Relaxed structures: Na

In pure Na, every Na atom was replaced by Li, Sc or Zn. Each began in the structure of Na, and the atoms and the lattice relaxed within its symmetry.

Na (P63/mmc), relaxed in PBE (GPAW):
{"group": "P6_3/mmc", "cell": {"a": 3.71, "c": 6.23}, "sites": [["Na", "2c", "1/3", "2/3", 0.25]]}

Na (P63/mmc), relaxed in r2SCAN (VASP):
{"group": "P6_3/mmc", "cell": {"a": 3.731, "c": 6.277}, "sites": [["Na", "2c", "1/3", "2/3", 0.25]]}

Li (P63/mmc), relaxed in r2SCAN (VASP):
{"group": "P6_3/mmc", "cell": {"a": 3.109, "c": 4.943}, "sites": [["Li", "2c", "1/3", "2/3", 0.25]]}
